Relaxed structures: TaGa3

Films of TaGa3 with (100) faces were cut to different thicknesses. Each has the bulk's composition, and bare surfaces. The in-plane lattice was held at the bulk's, and all atoms relaxed.

The (100) surface of TaGa3 (I4/mmm), 3.8 Å film, relaxed in PBE (GPAW):
8
Lattice="8.7636 0 0 0 3.8393 0 0 0 14.9198" pbc="T T F"
Ga 0 1.92 5.998
Ga 2.471 0 6.598
Ga 6.293 0 6.598
Ta 4.382 1.92 7.16
Ta 0 0 7.76
Ga 1.911 1.92 8.322
Ga 6.853 1.92 8.322
Ga 4.382 0 8.922

The (100) surface of TaGa3 (I4/mmm), 5.8 Å film, relaxed in PBE (GPAW):
12
Lattice="8.7636 0 0 0 3.8393 0 0 0 16.8397" pbc="T T F"
Ga 2.319 0 6.425
Ga 6.445 0 6.425
Ga 0 1.92 6.438
Ta 4.382 1.92 6.659
Ta 0 0 8.42
Ga 4.382 0 8.42
Ga 2.12 1.92 8.42
Ga 6.643 1.92 8.42
Ta 4.382 1.92 10.18
Ga 2.319 0 10.415
Ga 6.445 0 10.415
Ga 0 1.92 10.402

The (100) surface of TaGa3 (I4/mmm), 7.7 Å film, relaxed in PBE (GPAW):
16
Lattice="8.7636 0 0 0 3.8393 0 0 0 18.7595" pbc="T T F"
Ga 0 1.92 6.274
Ga 2.319 0 6.446
Ga 6.445 0 6.446
Ta 4.382 1.92 6.736
Ga 2.129 1.92 8.345
Ga 6.635 1.92 8.345
Ta 0 0 8.353
Ga 4.382 0 8.547
Ga 0 1.92 10.212
Ga 2.253 0 10.415
Ga 6.51 0 10.415
Ta 4.382 1.92 10.407
Ta 0 0 12.023
Ga 2.063 1.92 12.313
Ga 6.701 1.92 12.313
Ga 4.382 0 12.485
